Relaxed structures: MgVAs2

In MgVAs2, one Mg atom in 8 was replaced by Ga, Ag or Au. All runs used one cell of 32 atoms, in which the atoms and the lattice relaxed.

Ga substituting for Mg in MgVAs2 (P63/mmc), 1 in 8, spin-polarized, relaxed in PBE (VASP):
{"group": "P-3m1", "cell": {"a": 7.047, "c": 13.549}, "sites": [["As", "2d", "1/3", "2/3", 0.6371], ["As", "2d", "1/3", "2/3", 0.8631], ["As", "6i", 0.1647, 0.3294, 0.1377], ["As", "6i", 0.1666, 0.3331, 0.3623], ["Ga", "1a", 0, 0, 0], ["Mg", "1b", 0, 0, 0.5], ["Mg", "3e", 0, 0.5, 0], ["Mg", "3f", 0, 0.5, 0.5], ["V", "2d", "1/3", "2/3", 0.2515], ["V", "6i", 0.1672, 0.3345, 0.7501]]}

Ag substituting for Mg in MgVAs2 (P63/mmc), 1 in 8, spin-polarized, relaxed in PBE (VASP):
{"group": "P-3m1", "cell": {"a": 7.055, "c": 13.613}, "sites": [["Ag", "1a", 0, 0, 0], ["As", "2d", "1/3", "2/3", 0.637], ["As", "2d", "1/3", "2/3", 0.8622], ["As", "6i", 0.1661, 0.3321, 0.3635], ["As", "6i", 0.167, 0.3341, 0.1406], ["Mg", "1b", 0, 0, 0.5], ["Mg", "3e", 0, 0.5, 0], ["Mg", "3f", 0, 0.5, 0.5], ["V", "2d", "1/3", "2/3", 0.254], ["V", "6i", 0.1669, 0.3337, 0.7491]]}

Au substituting for Mg in MgVAs2 (P63/mmc), 1 in 8, spin-polarized, relaxed in PBE (VASP):
32
Lattice="7.0784 0.0095 0.0417 -3.531 6.1348 -0.0417 0.0825 -0.0477 13.7367" pbc="T T T"
Mg 3.907 0.02 0.103
Mg 5.479 2.742 0.103
Mg 1.792 3.056 0.074
As 0.044 2.051 1.992
As 3.53 2.053 1.97
As -1.814 5.138 2.041
As 1.789 5.073 1.992
V 5.306 1.027 3.485
V 1.761 1.063 3.528
V -0.008 4.095 3.504
V 3.502 4.079 3.528
As 3.536 2.049 5.045
As -0.03 2.063 5.02
As -1.798 5.129 4.966
As 1.741 5.131 5.02
Mg 3.488 0.012 6.889
Mg 7.045 0.023 6.888
Mg 1.739 3.087 6.898
Mg 5.276 3.109 6.889
As 1.709 1.018 8.735
As 5.275 1.045 8.712
As -0.073 4.133 8.73
As 3.515 4.147 8.735
V -0.068 2.072 10.22
V 3.51 2.064 10.192
V 1.714 5.159 10.22
V -1.83 5.147 10.298
As 5.253 1.058 11.739
As 1.721 1.152 11.74
As 3.406 4.069 11.74
As 0.022 4.078 11.762
Au -2.028 5.261 13.297
